Relaxed structures: Sc2PbS4

Biaxial strain was applied to Sc2PbS4 in the (001) plane. Positive strain is tensile. The atoms and the rest of the lattice relaxed, so that the only stress is the imposed one.

Sc2PbS4 (Pnma), relaxed in PBEsol (VASP):
{"group": "Pnma", "cell": {"a": 11.581, "b": 3.728, "c": 13.592}, "sites": [["Pb", "4c", 0.2398, 0.75, 0.6723], ["S", "4c", 0.0317, 0.25, 0.2843], ["S", "4c", 0.089, 0.75, 0.0733], ["S", "4c", 0.123, 0.25, 0.5297], ["S", "4c", 0.2031, 0.25, 0.8423], ["Sc", "4c", 0.0566, 0.75, 0.8897], ["Sc", "4c", 0.0827, 0.75, 0.4042]]}

Sc2PbS4 (Pnma), -1.2% biaxial strain in the (001) plane, relaxed in PBEsol (VASP):
{"group": "Pnma", "cell": {"a": 11.442, "b": 3.684, "c": 13.729}, "sites": [["Pb", "4c", 0.237, 0.75, 0.6722], ["S", "4c", 0.0295, 0.25, 0.2837], ["S", "4c", 0.0902, 0.75, 0.0726], ["S", "4c", 0.1245, 0.25, 0.5282], ["S", "4c", 0.2038, 0.25, 0.8415], ["Sc", "4c", 0.0569, 0.75, 0.8906], ["Sc", "4c", 0.0816, 0.75, 0.4037]]}

Sc2PbS4 (Pnma), +1.2% biaxial strain in the (001) plane, relaxed in PBEsol (VASP):
{"group": "Pnma", "cell": {"a": 11.72, "b": 3.773, "c": 13.455}, "sites": [["Pb", "4c", 0.2442, 0.75, 0.6723], ["S", "4c", 0.0344, 0.25, 0.2847], ["S", "4c", 0.0873, 0.75, 0.0739], ["S", "4c", 0.1216, 0.25, 0.5312], ["S", "4c", 0.2025, 0.25, 0.8429], ["Sc", "4c", 0.0569, 0.75, 0.8885], ["Sc", "4c", 0.0836, 0.75, 0.4052]]}

Sc2PbS4 (Pnma), +2.4% biaxial strain in the (001) plane, relaxed in PBEsol (VASP):
{"group": "Pnma", "cell": {"a": 11.859, "b": 3.818, "c": 13.324}, "sites": [["Pb", "4c", 0.2488, 0.75, 0.6722], ["S", "4c", 0.0369, 0.25, 0.2852], ["S", "4c", 0.0854, 0.75, 0.0746], ["S", "4c", 0.1202, 0.25, 0.5327], ["S", "4c", 0.2023, 0.25, 0.8434], ["Sc", "4c", 0.0575, 0.75, 0.8874], ["Sc", "4c", 0.0843, 0.75, 0.4062]]}

Sc2PbS4 (Pnma), +2.4% biaxial strain in the (001) plane, other dimensions held, relaxed in PBEsol (VASP):
{"group": "Pnma", "cell": {"a": 11.859, "b": 3.818, "c": 13.592}, "sites": [["Pb", "4c", 0.2477, 0.75, 0.6733], ["S", "4c", 0.0369, 0.25, 0.2845], ["S", "4c", 0.0856, 0.75, 0.0731], ["S", "4c", 0.1199, 0.25, 0.5309], ["S", "4c", 0.2019, 0.25, 0.8424], ["Sc", "4c", 0.0566, 0.75, 0.8878], ["Sc", "4c", 0.0835, 0.75, 0.4057]]}
